Relaxed structures: Sr2RuNbO6

In Sr2RuNbO6, every Ru atom was replaced by Al, Ti or Fe. Each began in the structure of Sr2RuNbO6, and the atoms and the lattice relaxed within its symmetry.

Sr2FeNbO6 (P4/mmm), spin-polarized, unstable to distortion according to a learned potential, relaxed in PBE (GPAW):
{"group": "P4/mmm", "cell": {"a": 3.965, "c": 8.126}, "sites": [["Fe", "1b", 0, 0, 0.5], ["Nb", "1a", 0, 0, 0], ["O", "2e", 0, 0.5, 0.5], ["O", "2f", 0, 0.5, 0], ["O", "2g", 0, 0, 0.2415], ["Sr", "2h", 0.5, 0.5, 0.2788]]}

Sr2AlNbO6 (P4/mmm), held on the lattice of Sr2RuNbO6, relaxed in PBE (GPAW):
{"group": "P4/mmm", "cell": {"a": 4.027, "c": 7.96}, "sites": [["Al", "1b", 0, 0, 0.5], ["Nb", "1a", 0, 0, 0], ["O", "2e", 0, 0.5, 0.5], ["O", "2f", 0, 0.5, 0], ["O", "2g", 0, 0, 0.248], ["Sr", "2h", 0.5, 0.5, 0.2832]]}
